Relaxed structures: PbSn5Te6

In PbSn5Te6, every Te atom was replaced by S or Se. Each began in the structure of PbSn5Te6, and the atoms and the lattice relaxed within its symmetry.

PbSn5Te6 (C2/m), relaxed in PBEsol (GPAW):
{"group": "C2/m", "cell": {"a": 7.712, "b": 13.361, "c": 7.722, "beta": 109.41}, "sites": [["Pb", "2a", 0, 0, 0], ["Sn", "2d", 0, 0.5, 0.5], ["Sn", "4g", 0, 0.3326, 0], ["Sn", "4h", 0, 0.1645, 0.5], ["Te", "4i", 0.245, 0.5, 0.2507], ["Te", "8j", 0.2463, 0.3308, 0.7465]]}

PbSn5Te6 (C2/m), relaxed in WC (SIESTA):
{"group": "C2/m", "cell": {"a": 7.775, "b": 13.469, "c": 7.781, "beta": 109.44}, "sites": [["Pb", "2a", 0, 0, 0], ["Sn", "2d", 0, 0.5, 0.5], ["Sn", "4g", 0, 0.3325, 0], ["Sn", "4h", 0, 0.1646, 0.5], ["Te", "4i", 0.2454, 0.5, 0.2507], ["Te", "8j", 0.2465, 0.3311, 0.7466]]}

PbSn5S6 (C2/m), unstable to distortion according to a learned potential, relaxed in TM (VASP):
{"group": "C2/m", "cell": {"a": 7.103, "b": 12.269, "c": 7.079, "beta": 109.46}, "sites": [["Pb", "2a", 0, 0, 0], ["S", "4i", 0.2422, 0.5, 0.2493], ["S", "8j", 0.2448, 0.3301, 0.745], ["Sn", "2d", 0, 0.5, 0.5], ["Sn", "4g", 0, 0.3333, 0], ["Sn", "4h", 0, 0.1658, 0.5]]}

PbSn5S6 (C2/m), unstable to distortion according to a learned potential, relaxed in WC (SIESTA):
{"group": "C2/m", "cell": {"a": 7.119, "b": 12.312, "c": 7.108, "beta": 109.48}, "sites": [["Pb", "2a", 0, 0, 0], ["S", "4i", 0.2445, 0.5, 0.251], ["S", "8j", 0.246, 0.3306, 0.7462], ["Sn", "2d", 0, 0.5, 0.5], ["Sn", "4g", 0, 0.3333, 0], ["Sn", "4h", 0, 0.1658, 0.5]]}

PbSn5Se6 (C2/m), relaxed in r2SCAN (VASP):
{"group": "C2/m", "cell": {"a": 7.411, "b": 12.821, "c": 7.404, "beta": 109.47}, "sites": [["Pb", "2a", 0, 0, 0], ["Se", "4i", 0.2446, 0.5, 0.2505], ["Se", "8j", 0.2461, 0.3307, 0.7464], ["Sn", "2d", 0, 0.5, 0.5], ["Sn", "4g", 0, 0.3338, 0], ["Sn", "4h", 0, 0.1663, 0.5]]}

PbSn5Se6 (C2/m), relaxed in TM (VASP):
{"group": "C2/m", "cell": {"a": 7.347, "b": 12.7, "c": 7.324, "beta": 109.47}, "sites": [["Pb", "2a", 0, 0, 0], ["Se", "4i", 0.2442, 0.5, 0.251], ["Se", "8j", 0.2458, 0.3306, 0.7461], ["Sn", "2d", 0, 0.5, 0.5], ["Sn", "4g", 0, 0.3327, 0], ["Sn", "4h", 0, 0.1667, 0.5]]}

PbSn5Se6 (C2/m), relaxed in WC (SIESTA):
{"group": "C2/m", "cell": {"a": 7.384, "b": 12.779, "c": 7.377, "beta": 109.49}, "sites": [["Pb", "2a", 0, 0, 0], ["Se", "4i", 0.2456, 0.5, 0.2512], ["Se", "8j", 0.2467, 0.331, 0.747], ["Sn", "2d", 0, 0.5, 0.5], ["Sn", "4g", 0, 0.3329, 0], ["Sn", "4h", 0, 0.1653, 0.5]]}
